Relaxed structures: Mn2CoGa

In Mn2CoGa, one Mn atom in 16 (next to 4 Co and 4 Mn) was replaced by Cr, Zn or Mo. All runs used one cell of 32 atoms, in which the atoms and the lattice relaxed.

Cr substituting for Mn (next to 4 Co and 4 Mn) in Mn2CoGa (F-43m), 1 in 16, spin-polarized, relaxed in PBEsol (doubtful):
{"group": "F-43m", "cell": {"a": 11.326}, "sites": [["Co", "16e", 0.1245, 0.1245, 0.8755], ["Co", "16e", 0.1251, 0.1251, 0.3749], ["Cr", "4d", 0.25, 0.25, 0.75], ["Ga", "4a", 0, 0, 0], ["Ga", "4b", 0, 0, 0.5], ["Ga", "24g", 0, 0.25, 0.75], ["Mn", "4c", 0.25, 0.25, 0.25], ["Mn", "16e", 0.1248, 0.1248, 0.1248], ["Mn", "16e", 0.1253, 0.1253, 0.6253], ["Mn", "24f", 0, 0, 0.2501]]}

Cr substituting for Mn (next to 4 Co and 4 Mn) in Mn2CoGa (F-43m), 1 in 16, spin-polarized, relaxed in r2SCAN (doubtful):
{"group": "F-43m", "cell": {"a": 11.805}, "sites": [["Co", "16e", 0.1251, 0.1251, 0.3749], ["Co", "16e", 0.1277, 0.1277, 0.8723], ["Cr", "4d", 0.25, 0.25, 0.75], ["Ga", "4a", 0, 0, 0], ["Ga", "4b", 0, 0, 0.5], ["Ga", "24g", 0, 0.25, 0.75], ["Mn", "4c", 0.25, 0.25, 0.25], ["Mn", "16e", 0.1257, 0.1257, 0.1257], ["Mn", "16e", 0.1258, 0.1258, 0.6258], ["Mn", "24f", 0, 0, 0.2499]]}

Zn substituting for Mn (next to 4 Co and 4 Mn) in Mn2CoGa (F-43m), 1 in 16, spin-polarized, relaxed in PBEsol (doubtful):
{"group": "F-43m", "cell": {"a": 11.359}, "sites": [["Co", "16e", 0.1249, 0.1249, 0.3751], ["Co", "16e", 0.125, 0.125, 0.875], ["Ga", "4a", 0, 0, 0], ["Ga", "4b", 0, 0, 0.5], ["Ga", "24g", 0.0016, 0.25, 0.25], ["Mn", "4c", 0.25, 0.25, 0.25], ["Mn", "16e", 0.1233, 0.1233, 0.6233], ["Mn", "16e", 0.125, 0.125, 0.125], ["Mn", "24f", 0, 0, 0.2489], ["Zn", "4d", 0.25, 0.25, 0.75]]}

Zn substituting for Mn (next to 4 Co and 4 Mn) in Mn2CoGa (F-43m), 1 in 16, spin-polarized, relaxed in r2SCAN (doubtful):
{"group": "F-43m", "cell": {"a": 11.798}, "sites": [["Co", "16e", 0.1251, 0.1251, 0.3749], ["Co", "16e", 0.1253, 0.1253, 0.8747], ["Ga", "4a", 0, 0, 0], ["Ga", "4b", 0, 0, 0.5], ["Ga", "24g", 0.0056, 0.25, 0.25], ["Mn", "4c", 0.25, 0.25, 0.25], ["Mn", "16e", 0.1225, 0.1225, 0.1225], ["Mn", "16e", 0.1307, 0.1307, 0.6307], ["Mn", "24f", 0, 0, 0.2548], ["Zn", "4d", 0.25, 0.25, 0.75]]}

Mo substituting for Mn (next to 4 Co and 4 Mn) in Mn2CoGa (F-43m), 1 in 16, spin-polarized, relaxed in PBEsol (doubtful):
{"group": "F-43m", "cell": {"a": 11.363}, "sites": [["Co", "16e", 0.124, 0.124, 0.876], ["Co", "16e", 0.125, 0.125, 0.375], ["Ga", "4a", 0, 0, 0], ["Ga", "4b", 0, 0, 0.5], ["Ga", "24g", 0.001, 0.25, 0.25], ["Mn", "4c", 0.25, 0.25, 0.25], ["Mn", "16e", 0.1232, 0.1232, 0.6232], ["Mn", "16e", 0.1244, 0.1244, 0.1244], ["Mn", "24f", 0, 0, 0.2507], ["Mo", "4d", 0.25, 0.25, 0.75]]}

Mo substituting for Mn (next to 4 Co and 4 Mn) in Mn2CoGa (F-43m), 1 in 16, spin-polarized, relaxed in r2SCAN (doubtful):
{"group": "F-43m", "cell": {"a": 11.86}, "sites": [["Co", "16e", 0.1248, 0.1248, 0.3752], ["Co", "16e", 0.1275, 0.1275, 0.8725], ["Ga", "4a", 0, 0, 0], ["Ga", "4b", 0, 0, 0.5], ["Ga", "24g", 0.0018, 0.25, 0.25], ["Mn", "4c", 0.25, 0.25, 0.25], ["Mn", "16e", 0.1241, 0.1241, 0.6241], ["Mn", "16e", 0.1254, 0.1254, 0.1254], ["Mn", "24f", 0, 0, 0.2492], ["Mo", "4d", 0.25, 0.25, 0.75]]}
